Relaxed structures from a DFT study of interstitial Ta in MoSe2 (P63/mmc)

They can include metastable forms and reference structures, such as a clean host or a free molecule. Learned potentials proposed many of the starting structures, and made any amorphous part.

A periodic cell (Mo18Se36Ta, charge +5), relaxed in r2SCAN+rVV10:
55
Lattice="9.916 0 0 4.958 8.5875 0 0 0 13.0926" pbc="T T T"
Ta 4.957 2.873 0.218
Se 4.945 0.795 1.56
Se 1.611 0.937 1.589
Se 8.29 0.941 1.585
Se 9.904 3.821 1.615
Se 3.155 3.893 1.566
Se 6.739 3.894 1.577
Se 4.953 6.718 1.583
Se 8.255 6.676 1.61
Se 11.558 6.678 1.589
Mo 3.285 1.899 3.195
Mo 6.601 1.899 3.187
Mo 4.943 4.772 3.185
Mo 9.904 1.909 3.264
Mo 8.281 4.786 3.277
Mo 11.523 4.792 3.27
Mo 6.601 7.628 3.261
Mo 9.907 7.587 3.269
Mo 13.2 7.624 3.251
Se 1.669 0.967 4.906
Se 4.952 0.973 4.874
Se 8.226 0.961 4.898
Se 3.317 3.808 4.875
Se 6.573 3.801 4.875
Se 4.943 6.651 4.894
Se 11.565 6.681 4.95
Se 9.911 3.814 4.952
Se 8.253 6.685 4.952
Se 3.311 1.921 8.238
Se 6.617 1.92 8.238
Se 9.915 1.9 8.209
Se 4.963 4.789 8.238
Se 8.25 4.776 8.207
Se 11.581 4.782 8.205
Se 6.596 7.652 8.21
Se 9.921 7.655 8.21
Se 13.239 7.655 8.213
Mo 4.969 0.95 9.888
Mo 1.647 0.962 9.885
Mo 8.283 0.959 9.89
Mo 3.296 3.849 9.885
Mo 6.63 3.84 9.891
Mo 9.922 3.825 9.86
Mo 4.962 6.714 9.893
Mo 8.262 6.7 9.864
Mo 11.585 6.702 9.87
Se 9.923 1.926 11.526
Se 8.286 4.793 11.521
Se 11.55 4.792 11.523
Se 6.62 7.646 11.531
Se 9.916 7.622 11.526
Se 13.217 7.643 11.547
Se 3.293 1.915 11.553
Se 6.633 1.904 11.567
Se 4.956 4.805 11.566

A periodic cell (Mo18Se36Ta, charge +1, atomic moments summing to 3.1 μB), relaxed in r2SCAN+rVV10:
55
Lattice="9.916 0 0 4.958 8.5875 0 0 0 13.0926" pbc="T T T"
Se 3.301 3.812 1.449
Se 1.62 0.927 1.466
Se 4.992 0.925 1.467
Se 8.262 0.949 1.521
Se 6.649 3.803 1.466
Se 9.884 3.799 1.471
Se 4.966 6.713 1.469
Se 8.268 6.678 1.518
Se 11.565 6.709 1.474
Mo 3.303 1.824 3.07
Mo 5.016 4.798 3.068
Mo 11.502 4.798 3.083
Mo 6.594 1.912 3.157
Mo 9.924 1.907 3.159
Mo 8.261 4.754 3.159
Mo 6.601 7.633 3.159
Mo 9.927 7.634 3.161
Mo 13.219 7.611 3.158
Se 3.307 3.805 4.533
Se 1.672 0.961 4.807
Se 4.944 0.961 4.812
Se 8.263 0.952 4.814
Se 6.59 3.828 4.807
Se 9.928 3.823 4.809
Se 4.96 6.652 4.806
Se 8.268 6.679 4.819
Se 11.568 6.662 4.814
Ta 3.386 3.774 6.951
Se 11.462 4.805 8.227
Se 3.261 1.782 8.326
Se 6.591 1.907 8.262
Se 9.891 1.892 8.268
Se 8.267 4.755 8.273
Se 5.065 4.858 8.31
Se 6.587 7.633 8.287
Se 9.91 7.62 8.259
Se 13.21 7.631 8.264
Mo 4.974 0.933 9.936
Mo 8.24 0.95 9.919
Mo 6.631 3.806 9.943
Mo 9.896 3.787 9.943
Mo 8.263 6.675 9.922
Mo 11.571 6.701 9.939
Mo 1.588 0.938 9.968
Mo 3.318 3.799 9.963
Mo 4.938 6.73 9.975
Se 3.291 1.884 11.59
Se 6.6 1.901 11.596
Se 9.867 1.897 11.607
Se 4.953 4.775 11.595
Se 8.265 4.772 11.597
Se 11.568 4.761 11.572
Se 6.617 7.622 11.614
Se 9.906 7.618 11.591
Se 13.192 7.649 11.607

A periodic cell (Mo18Se36Ta, atomic moments summing to 0.9 μB), relaxed in r2SCAN+rVV10:
55
Lattice="9.916 0 0 4.958 8.5875 0 0 0 13.0926" pbc="T T T"
Se 1.665 0.949 1.505
Se 8.245 0.935 1.532
Se 4.971 0.952 1.548
Se 3.32 3.814 1.55
Se 9.921 3.834 1.544
Se 4.942 6.657 1.535
Se 8.288 6.662 1.546
Se 6.625 3.817 1.573
Se 11.584 6.676 1.57
Mo 9.886 1.913 3.147
Mo 3.31 1.898 3.187
Mo 6.618 1.9 3.209
Mo 4.962 4.763 3.213
Mo 8.279 4.769 3.22
Mo 11.576 4.758 3.212
Mo 6.609 7.588 3.151
Mo 9.92 7.627 3.212
Mo 13.231 7.627 3.215
Se 1.592 0.91 4.7
Se 4.968 0.954 4.857
Se 8.279 0.957 4.862
Se 3.315 3.808 4.861
Se 6.628 3.815 4.875
Se 9.93 3.797 4.864
Se 4.974 6.676 4.865
Se 8.264 6.685 4.867
Se 11.582 6.676 4.874
Se 2.565 1.464 7.285
Se 6.662 1.879 8.227
Se 4.984 4.738 8.213
Se 8.295 4.741 8.246
Se 6.575 7.478 8.247
Se 9.799 1.878 8.253
Se 11.576 4.752 8.303
Se 9.952 7.576 8.301
Se 13.156 7.546 8.364
Ta 4.154 2.311 8.722
Mo 1.636 0.896 9.764
Mo 6.667 3.814 9.922
Mo 9.928 3.769 9.928
Mo 8.269 6.643 9.925
Mo 8.276 0.93 9.983
Mo 4.988 6.619 9.969
Mo 11.464 6.561 10.035
Mo 3.292 4.202 10.143
Mo 5.357 0.641 10.173
Se 3.426 1.912 11.256
Se 10.011 1.834 11.543
Se 6.629 7.671 11.539
Se 8.274 4.731 11.588
Se 13.218 7.57 11.617
Se 6.766 1.94 11.719
Se 5.094 4.815 11.709
Se 11.431 4.716 11.761
Se 9.846 7.44 11.772

A periodic cell (Mo18Se36Ta, charge -1), relaxed in r2SCAN+rVV10:
55
Lattice="9.916 0 0 4.958 8.5875 0 0 0 13.0926" pbc="T T T"
Se 1.615 0.819 1.317
Se 8.345 0.814 1.31
Se 3.284 4.005 1.406
Se 6.592 3.986 1.423
Se 9.91 3.772 1.511
Se 4.949 6.712 1.513
Se 8.348 6.731 1.563
Se 11.488 6.73 1.566
Se 5.003 1.103 1.867
Mo 2.92 2.094 2.947
Mo 7.084 2.083 2.958
Mo 9.939 1.735 3.079
Mo 8.231 4.779 3.138
Mo 11.582 4.778 3.139
Mo 4.922 4.878 3.178
Mo 6.628 7.638 3.162
Mo 13.206 7.641 3.169
Mo 9.916 7.605 3.341
Ta 4.999 1.953 4.337
Se 9.905 3.721 4.73
Se 1.676 0.961 4.799
Se 8.296 0.96 4.824
Se 4.956 6.744 4.846
Se 3.297 3.862 4.87
Se 6.591 3.9 4.868
Se 8.202 6.592 4.854
Se 11.63 6.595 4.854
Se 4.916 0.174 5.828
Se 3.311 1.919 8.243
Se 6.609 1.923 8.245
Se 9.917 1.923 8.23
Se 4.954 4.786 8.229
Se 8.258 4.79 8.235
Se 11.571 4.786 8.239
Se 6.622 7.645 8.233
Se 13.206 7.646 8.235
Se 9.92 7.566 8.381
Mo 1.661 0.967 9.892
Mo 4.963 0.965 9.911
Mo 8.264 0.97 9.893
Mo 3.303 3.832 9.895
Mo 6.615 3.835 9.895
Mo 9.916 3.838 9.889
Mo 4.959 6.701 9.881
Mo 8.243 6.67 9.944
Mo 11.595 6.669 9.947
Se 9.919 1.926 11.538
Se 4.957 4.791 11.535
Se 3.307 1.922 11.556
Se 6.61 1.924 11.557
Se 8.26 4.761 11.571
Se 11.565 4.76 11.57
Se 6.591 7.645 11.555
Se 9.915 7.646 11.592
Se 13.241 7.648 11.556

A periodic cell (Mo18Se36Ta, charge -1, atomic moments summing to 1.7 μB), relaxed in r2SCAN+rVV10:
55
Lattice="9.916 0 0 4.958 8.5875 0 0 0 13.0926" pbc="T T T"
Se 1.597 0.829 1.339
Se 8.354 0.83 1.323
Se 3.299 3.993 1.38
Se 6.623 3.951 1.395
Se 9.933 3.801 1.478
Se 4.952 6.691 1.513
Se 8.339 6.732 1.542
Se 11.496 6.747 1.542
Se 4.974 1.104 1.783
Mo 2.94 2.115 2.949
Mo 7.01 2.063 2.96
Mo 9.926 1.813 3.071
Mo 8.261 4.766 3.115
Mo 11.588 4.793 3.116
Mo 4.944 4.827 3.168
Mo 6.622 7.617 3.156
Mo 13.211 7.643 3.16
Mo 9.914 7.637 3.291
Ta 4.965 1.91 4.421
Se 9.926 3.761 4.749
Se 1.652 0.965 4.78
Se 8.306 0.97 4.804
Se 8.214 6.59 4.833
Se 11.619 6.617 4.831
Se 4.954 6.713 4.827
Se 3.311 3.858 4.877
Se 6.613 3.857 4.866
Se 4.871 0.148 5.892
Se 6.604 1.922 8.249
Se 9.916 1.925 8.236
Se 4.955 4.784 8.233
Se 8.257 4.793 8.242
Se 11.574 4.79 8.248
Se 6.623 7.645 8.24
Se 13.208 7.647 8.243
Se 3.31 1.919 8.252
Se 9.925 7.564 8.412
Mo 1.659 0.968 9.9
Mo 4.961 0.971 9.925
Mo 8.263 0.971 9.899
Mo 3.304 3.83 9.903
Mo 6.615 3.833 9.9
Mo 9.917 3.84 9.893
Mo 4.961 6.701 9.886
Mo 8.24 6.671 9.957
Mo 11.603 6.668 9.963
Se 9.917 1.928 11.542
Se 4.959 4.792 11.539
Se 3.303 1.923 11.567
Se 6.611 1.925 11.566
Se 8.261 4.761 11.576
Se 11.567 4.757 11.577
Se 6.588 7.648 11.563
Se 9.916 7.648 11.605
Se 13.249 7.652 11.565

A periodic cell (Mo18Se36Ta, charge -2, atomic moments summing to 2.4 μB), relaxed in r2SCAN+rVV10:
55
Lattice="9.916 0 0 4.958 8.5875 0 0 0 13.0926" pbc="T T T"
Se 8.27 0.939 1.514
Se 1.691 0.98 1.459
Se 4.958 0.974 1.473
Se 3.317 3.811 1.48
Se 6.623 3.808 1.494
Se 9.909 3.807 1.484
Se 4.951 6.686 1.513
Se 8.27 6.666 1.462
Se 11.602 6.692 1.524
Mo 6.587 1.887 3.134
Mo 9.967 1.879 3.124
Mo 4.958 4.738 3.132
Mo 11.579 4.726 3.12
Mo 6.645 7.68 3.105
Mo 9.885 7.67 3.109
Mo 3.318 1.918 3.154
Mo 8.26 4.766 3.157
Mo 13.239 7.639 3.169
Se 1.681 0.961 4.821
Se 4.962 0.955 4.822
Se 3.312 3.827 4.824
Se 6.621 3.801 4.801
Se 9.928 3.791 4.786
Se 8.263 6.703 4.782
Se 8.293 1.046 4.896
Se 5.178 6.612 4.893
Se 11.325 6.567 4.921
Ta 13.202 7.493 6.052
Se 3.299 1.905 8.238
Se 6.612 1.897 8.248
Se 9.885 1.89 8.25
Se 4.946 4.794 8.243
Se 8.246 4.762 8.242
Se 11.552 4.793 8.24
Se 6.577 7.619 8.246
Se 9.926 7.608 8.244
Se 13.202 7.661 8.444
Mo 1.639 0.948 9.898
Mo 4.962 0.936 9.9
Mo 3.292 3.838 9.896
Mo 6.583 3.805 9.908
Mo 9.918 3.806 9.905
Mo 8.252 6.69 9.905
Mo 8.249 1.037 9.986
Mo 5.005 6.647 9.978
Mo 11.501 6.642 9.979
Se 3.298 1.91 11.536
Se 8.247 4.764 11.546
Se 6.561 1.927 11.596
Se 9.943 1.925 11.595
Se 4.945 4.736 11.588
Se 11.552 4.734 11.591
Se 6.627 7.65 11.592
Se 9.874 7.638 11.595
Se 13.208 7.634 11.597

A periodic cell (Mo18Se36Ta, charge -2, atomic moments summing to 0.8 μB), relaxed in r2SCAN+rVV10:
55
Lattice="9.916 0 0 4.958 8.5875 0 0 0 13.0926" pbc="T T T"
Se 1.713 1.033 1.477
Se 8.272 0.99 1.513
Se 6.642 3.787 1.536
Se 5.036 6.626 1.46
Se 8.302 6.681 1.503
Se 4.974 0.973 1.557
Se 3.303 3.872 1.588
Se 9.973 3.851 1.572
Se 11.662 6.737 1.67
Mo 6.618 7.708 3.091
Mo 13.454 7.687 3.14
Mo 3.312 1.936 3.213
Mo 6.615 1.901 3.215
Mo 9.955 1.859 3.153
Mo 5.026 4.743 3.194
Mo 8.257 4.757 3.19
Mo 9.874 7.648 3.194
Mo 11.568 4.803 3.279
Se 9.896 3.732 4.836
Se 8.172 6.72 4.796
Se 1.668 0.964 4.859
Se 4.955 0.962 4.865
Se 6.655 3.798 4.881
Se 3.338 3.857 4.902
Se 5.215 6.604 4.881
Se 8.278 0.959 4.965
Se 10.941 6.453 5.214
Ta 13.042 7.26 5.848
Se 3.3 1.909 8.197
Se 6.603 1.908 8.204
Se 9.898 1.915 8.209
Se 4.944 4.789 8.197
Se 8.244 4.767 8.199
Se 11.564 4.785 8.192
Se 6.596 7.625 8.221
Se 9.9 7.633 8.22
Se 13.231 7.649 8.279
Mo 1.647 0.97 9.861
Mo 4.959 0.955 9.866
Mo 8.25 1.016 9.901
Mo 3.292 3.832 9.852
Mo 6.588 3.811 9.869
Mo 9.906 3.823 9.867
Mo 5.002 6.647 9.917
Mo 8.257 6.675 9.872
Mo 11.521 6.66 9.889
Se 3.296 1.916 11.509
Se 6.586 1.92 11.54
Se 9.923 1.924 11.536
Se 4.94 4.739 11.542
Se 8.243 4.76 11.523
Se 11.556 4.762 11.536
Se 9.895 7.635 11.539
Se 13.211 7.634 11.519
Se 6.625 7.655 11.541

A periodic cell (Mo18Se36Ta, charge -3), relaxed in r2SCAN+rVV10:
55
Lattice="9.916 0 0 4.958 8.5875 0 0 0 13.0926" pbc="T T T"
Se 1.591 0.798 1.286
Se 8.39 0.795 1.267
Se 6.626 3.918 1.423
Se 3.288 3.98 1.399
Se 9.93 3.775 1.496
Se 4.971 6.66 1.488
Se 8.313 6.69 1.468
Se 11.533 6.725 1.469
Se 4.995 1.133 1.626
Mo 2.945 2.033 2.905
Mo 7.043 1.959 2.932
Mo 9.933 1.745 3.051
Mo 8.257 4.777 3.112
Mo 11.583 4.816 3.108
Mo 6.641 7.616 3.12
Mo 13.231 7.64 3.12
Mo 9.922 7.683 3.111
Mo 4.947 4.817 3.156
Ta 4.975 1.772 4.306
Se 9.931 3.749 4.719
Se 1.666 0.942 4.754
Se 8.316 0.93 4.799
Se 3.299 3.826 4.801
Se 6.616 3.804 4.798
Se 4.972 6.707 4.8
Se 8.309 6.687 4.783
Se 11.545 6.728 4.786
Se 4.648 0.568 6.229
Se 6.599 1.919 8.289
Se 9.916 1.925 8.26
Se 3.295 1.954 8.329
Se 4.95 4.781 8.269
Se 8.258 4.788 8.259
Se 11.576 4.791 8.274
Se 6.626 7.649 8.257
Se 13.209 7.645 8.27
Se 9.947 7.563 8.404
Mo 1.652 0.967 9.937
Mo 8.264 0.973 9.929
Mo 6.617 3.836 9.931
Mo 9.917 3.842 9.919
Mo 4.967 6.7 9.914
Mo 4.963 0.971 9.969
Mo 3.29 3.855 9.965
Mo 8.252 6.673 9.964
Mo 11.596 6.661 9.992
Se 3.294 1.931 11.608
Se 6.618 1.928 11.601
Se 9.913 1.93 11.577
Se 4.967 4.798 11.582
Se 8.265 4.771 11.602
Se 11.549 4.769 11.626
Se 6.601 7.638 11.585
Se 9.913 7.642 11.632
Se 13.248 7.647 11.592

A periodic cell (Mo18Se36Ta, atomic moments summing to 0.9 μB), relaxed in r2SCAN+rVV10:
55
Lattice="9.916 0 0 4.958 8.5875 0 0 0 13.0926" pbc="T T T"
Se 1.6 0.833 1.326
Se 8.351 0.831 1.316
Se 3.289 4 1.386
Se 6.628 3.958 1.397
Se 9.932 3.812 1.487
Se 4.952 6.694 1.515
Se 8.342 6.732 1.561
Se 11.494 6.744 1.558
Se 4.973 1.087 1.869
Mo 2.915 2.122 2.946
Mo 7.034 2.073 2.96
Mo 9.928 1.812 3.067
Mo 8.253 4.766 3.132
Mo 11.591 4.793 3.138
Mo 4.945 4.829 3.168
Mo 6.62 7.631 3.159
Mo 13.21 7.646 3.163
Mo 9.915 7.598 3.341
Ta 4.964 1.929 4.39
Se 9.923 3.755 4.745
Se 1.647 0.973 4.786
Se 8.312 0.973 4.808
Se 8.188 6.586 4.848
Se 4.955 6.713 4.83
Se 3.302 3.867 4.881
Se 6.611 3.86 4.875
Se 11.646 6.611 4.854
Se 4.891 0.124 5.83
Se 3.311 1.918 8.246
Se 6.607 1.92 8.246
Se 9.916 1.923 8.232
Se 4.955 4.787 8.23
Se 8.258 4.791 8.237
Se 11.573 4.788 8.242
Se 6.621 7.645 8.237
Se 13.208 7.646 8.239
Se 9.923 7.566 8.398
Mo 1.66 0.969 9.894
Mo 4.963 0.968 9.917
Mo 8.265 0.971 9.895
Mo 3.305 3.83 9.895
Mo 6.615 3.833 9.894
Mo 9.917 3.839 9.889
Mo 4.96 6.702 9.883
Mo 8.241 6.671 9.947
Mo 11.6 6.669 9.953
Se 9.919 1.928 11.537
Se 4.959 4.79 11.533
Se 3.305 1.922 11.558
Se 6.611 1.925 11.558
Se 8.259 4.761 11.567
Se 11.568 4.758 11.568
Se 6.591 7.648 11.557
Se 9.915 7.646 11.596
Se 13.244 7.651 11.559

A periodic cell (Mo18Se36Ta, atomic moments summing to 0.8 μB), relaxed in r2SCAN+rVV10:
55
Lattice="9.916 0 0 4.958 8.5875 0 0 0 13.0926" pbc="T T T"
Se 1.702 1.069 1.513
Se 5.027 6.669 1.489
Se 8.288 6.682 1.502
Se 8.281 0.94 1.579
Se 4.965 1.028 1.56
Se 6.655 3.765 1.561
Se 9.954 3.824 1.595
Se 3.306 3.902 1.6
Se 11.606 6.73 1.65
Mo 6.647 7.74 3.109
Mo 6.616 1.856 3.249
Mo 9.955 1.853 3.215
Mo 3.32 1.985 3.24
Mo 5.046 4.761 3.196
Mo 8.262 4.754 3.211
Mo 13.374 7.588 3.19
Mo 9.845 7.705 3.183
Mo 11.543 4.806 3.284
Se 8.194 6.73 4.816
Se 1.692 0.986 4.881
Se 4.942 0.987 4.896
Se 6.658 3.777 4.885
Se 9.89 3.754 4.874
Se 3.348 3.935 4.945
Se 5.287 6.62 4.856
Se 8.281 0.799 5.003
Se 10.954 6.549 5.126
Ta 13.109 6.959 5.921
Se 3.296 1.901 8.187
Se 6.592 1.916 8.182
Se 9.906 1.916 8.187
Se 4.932 4.795 8.173
Se 8.243 4.772 8.184
Se 11.578 4.787 8.171
Se 6.595 7.624 8.2
Se 9.893 7.633 8.205
Se 13.225 7.695 8.289
Mo 1.639 0.956 9.847
Mo 3.3 3.829 9.839
Mo 6.586 3.82 9.841
Mo 9.918 3.827 9.831
Mo 4.955 0.954 9.852
Mo 8.251 1.026 9.875
Mo 4.985 6.667 9.89
Mo 8.251 6.684 9.855
Mo 11.534 6.68 9.863
Se 3.293 1.913 11.495
Se 6.584 1.928 11.52
Se 9.922 1.933 11.515
Se 4.942 4.754 11.518
Se 8.25 4.758 11.492
Se 11.558 4.767 11.503
Se 6.613 7.645 11.527
Se 9.897 7.633 11.521
Se 13.208 7.649 11.506

A periodic cell (Mo38Se76Ta, charge +1, atomic moments summing to 3.2 μB), relaxed in r2SCAN+rVV10:
115
Lattice="-11.5687 -8.5875 0 -13.2214 5.725 0 -6.6107 0 -13.0926" pbc="T T T"
Se -23.139 -1.904 -11.458
Se -16.523 -1.919 -11.451
Se -13.212 -1.897 -11.452
Se -14.887 0.962 -11.451
Se -16.515 -7.626 -11.356
Se -24.803 -4.76 -11.446
Se -21.495 -4.762 -11.443
Se -18.179 -4.779 -11.429
Se -14.862 -4.76 -11.448
Se -26.434 -1.897 -11.441
Se -19.832 -1.918 -11.448
Se -9.908 -1.9 -11.429
Se -21.486 0.945 -11.444
Se -18.18 0.941 -11.442
Se -24.78 0.963 -11.448
Se -11.583 0.964 -11.445
Se -8.27 0.957 -11.353
Se -19.834 3.808 -11.356
Se -16.537 3.824 -11.429
Mo -14.838 -6.649 -9.758
Mo -26.45 -3.807 -9.776
Mo -23.143 -3.804 -9.79
Mo -19.833 -3.82 -9.778
Mo -16.52 -3.82 -9.779
Mo -13.218 -3.806 -9.791
Mo -24.782 -0.95 -9.788
Mo -21.491 -0.958 -9.79
Mo -18.174 -0.961 -9.79
Mo -14.874 -0.949 -9.796
Mo -11.566 -0.943 -9.779
Mo -23.132 1.914 -9.778
Mo -19.834 1.872 -9.758
Mo -16.534 1.911 -9.778
Mo -13.231 1.913 -9.791
Mo -9.95 1.929 -9.765
Mo -18.179 -6.648 -9.708
Mo -8.29 -0.969 -9.708
Mo -18.16 4.758 -9.708
Se -16.504 -7.618 -8.075
Se -21.501 -4.756 -8.115
Se -14.855 -4.75 -8.109
Se -11.568 -4.767 -8.13
Se -18.178 -4.737 -8.091
Se -26.424 -1.897 -8.11
Se -23.139 -1.906 -8.125
Se -19.833 -1.908 -8.131
Se -16.518 -1.905 -8.13
Se -13.224 -1.899 -8.132
Se -9.947 -1.92 -8.089
Se -21.491 0.936 -8.114
Se -18.176 0.933 -8.115
Se -14.877 0.953 -8.129
Se -11.589 0.965 -8.114
Se -8.288 0.969 -8.077
Se -19.836 3.789 -8.071
Se -16.505 3.801 -8.089
Se -13.223 3.823 -8.129
Se -18.177 -6.685 -4.964
Se -14.896 -6.664 -5.003
Se -11.565 -6.651 -5.021
Se -23.113 -3.831 -5.015
Se -19.812 -3.828 -4.978
Se -16.523 -3.816 -4.964
Se -13.225 -3.795 -4.978
Se -9.909 -3.799 -4.979
Se -18.177 -0.963 -4.96
Se -14.883 -0.958 -4.962
Se -11.567 -0.955 -4.962
Se -8.262 -0.957 -4.968
Se -4.976 -0.965 -4.982
Se -21.453 -0.942 -5.003
Se -19.833 1.905 -4.963
Se -16.545 1.888 -4.984
Se -13.223 1.875 -5.001
Se -9.9 1.894 -4.977
Se -14.897 4.755 -5.017
Mo -13.241 -7.62 -3.384
Mo -23.111 -1.894 -3.385
Mo -13.221 3.785 -3.384
Mo -21.45 -4.792 -3.328
Mo -18.17 -4.776 -3.302
Mo -14.867 -4.773 -3.314
Mo -8.268 -4.776 -3.315
Mo -11.567 -4.734 -3.334
Mo -19.835 -1.919 -3.313
Mo -16.527 -1.914 -3.297
Mo -13.227 -1.902 -3.303
Mo -9.91 -1.905 -3.302
Mo -6.619 -1.912 -3.304
Mo -18.183 0.944 -3.302
Mo -8.258 0.941 -3.303
Mo -4.951 0.945 -3.317
Mo -14.88 0.958 -3.314
Mo -11.568 0.957 -3.314
Mo -16.563 3.786 -3.334
Se -14.864 -6.687 -1.663
Se -11.567 -6.67 -1.737
Se -23.13 -3.819 -1.739
Se -13.22 -3.804 -1.651
Se -21.492 -0.963 -1.664
Se -4.967 -0.965 -1.652
Se -13.222 1.917 -1.664
Se -14.885 4.764 -1.737
Se -19.818 -3.826 -1.647
Se -16.513 -3.825 -1.641
Se -9.914 -3.807 -1.649
Se -6.621 -3.825 -1.645
Se -18.189 -0.965 -1.64
Se -8.261 -0.959 -1.635
Se -14.878 -0.943 -1.641
Se -11.569 -0.944 -1.645
Se -16.539 1.898 -1.645
Se -9.905 1.899 -1.65
Se -6.597 1.897 -1.646
Ta 0 0 0

A periodic cell (Mo38Se76Ta, charge +3, atomic moments summing to 1.6 μB), relaxed in r2SCAN+rVV10:
115
Lattice="-11.5687 -8.5875 0 -13.2214 5.725 0 -6.6107 0 -13.0926" pbc="T T T"
Se -24.797 -4.778 -11.453
Se -21.501 -4.762 -11.454
Se -18.177 -4.768 -11.452
Se -14.854 -4.762 -11.454
Se -26.416 -1.916 -11.453
Se -23.137 -1.921 -11.456
Se -19.832 -1.93 -11.454
Se -16.519 -1.928 -11.453
Se -13.218 -1.911 -11.454
Se -9.929 -1.926 -11.456
Se -24.782 0.945 -11.455
Se -21.494 0.916 -11.457
Se -18.169 0.912 -11.454
Se -14.883 0.94 -11.453
Se -11.599 0.949 -11.455
Se -16.513 3.795 -11.451
Se -16.484 -7.624 -11.421
Se -8.306 0.973 -11.427
Se -19.825 3.757 -11.431
Mo -18.179 -6.664 -9.776
Mo -14.837 -6.67 -9.791
Mo -26.445 -3.824 -9.789
Mo -23.144 -3.822 -9.793
Mo -19.834 -3.834 -9.79
Mo -16.52 -3.833 -9.79
Mo -13.212 -3.819 -9.795
Mo -24.781 -0.964 -9.793
Mo -21.486 -0.975 -9.793
Mo -18.175 -0.98 -9.793
Mo -14.873 -0.966 -9.792
Mo -11.567 -0.958 -9.793
Mo -8.284 -0.979 -9.784
Mo -23.131 1.897 -9.794
Mo -19.832 1.855 -9.794
Mo -16.533 1.892 -9.79
Mo -13.234 1.9 -9.793
Mo -9.953 1.917 -9.793
Mo -18.155 4.743 -9.776
Se -16.511 -7.638 -8.137
Se -21.497 -4.778 -8.128
Se -18.177 -4.779 -8.123
Se -14.857 -4.775 -8.129
Se -11.561 -4.778 -8.134
Se -26.43 -1.912 -8.127
Se -23.136 -1.919 -8.129
Se -19.831 -1.927 -8.132
Se -16.521 -1.926 -8.131
Se -13.217 -1.914 -8.132
Se -9.917 -1.919 -8.128
Se -21.482 0.931 -8.13
Se -18.182 0.925 -8.129
Se -14.88 0.94 -8.131
Se -8.278 0.949 -8.14
Se -11.581 0.951 -8.129
Se -19.833 3.787 -8.14
Se -16.523 3.8 -8.122
Se -13.226 3.808 -8.131
Se -18.175 -6.67 -4.963
Se -14.878 -6.662 -4.972
Se -11.568 -6.65 -4.954
Se -23.123 -3.811 -4.954
Se -19.82 -3.814 -4.964
Se -16.521 -3.802 -4.963
Se -13.219 -3.787 -4.964
Se -9.919 -3.793 -4.964
Se -4.971 -0.95 -4.967
Se -21.483 -0.943 -4.966
Se -18.184 -0.949 -4.961
Se -14.88 -0.937 -4.963
Se -11.57 -0.935 -4.961
Se -8.265 -0.943 -4.965
Se -19.84 1.916 -4.96
Se -16.544 1.912 -4.965
Se -13.223 1.917 -4.971
Se -9.903 1.916 -4.965
Se -14.89 4.776 -4.957
Mo -13.246 -7.605 -3.318
Mo -21.448 -4.779 -3.301
Mo -18.167 -4.762 -3.301
Mo -14.868 -4.755 -3.304
Mo -8.27 -4.759 -3.3
Mo -11.569 -4.718 -3.299
Mo -23.117 -1.883 -3.311
Mo -19.834 -1.904 -3.301
Mo -16.528 -1.896 -3.302
Mo -13.226 -1.883 -3.3
Mo -9.915 -1.887 -3.3
Mo -6.62 -1.899 -3.301
Mo -18.189 0.957 -3.299
Mo -14.88 0.971 -3.304
Mo -11.566 0.972 -3.304
Mo -8.257 0.96 -3.301
Mo -4.955 0.962 -3.305
Mo -16.565 3.807 -3.303
Mo -13.222 3.802 -3.318
Se -11.575 -6.621 -1.663
Se -23.096 -3.833 -1.667
Se -14.918 4.761 -1.674
Se -14.887 -6.658 -1.643
Se -19.802 -3.811 -1.639
Se -16.518 -3.802 -1.64
Se -13.232 -3.775 -1.639
Se -9.907 -3.779 -1.637
Se -6.619 -3.807 -1.639
Se -18.183 -0.951 -1.639
Se -21.472 -0.936 -1.638
Se -14.882 -0.934 -1.641
Se -11.569 -0.932 -1.64
Se -8.264 -0.942 -1.637
Se -4.984 -0.946 -1.641
Se -16.546 1.9 -1.64
Se -13.224 1.906 -1.642
Se -9.9 1.9 -1.639
Se -6.603 1.916 -1.641
Ta -0.003 -0.002 0.001
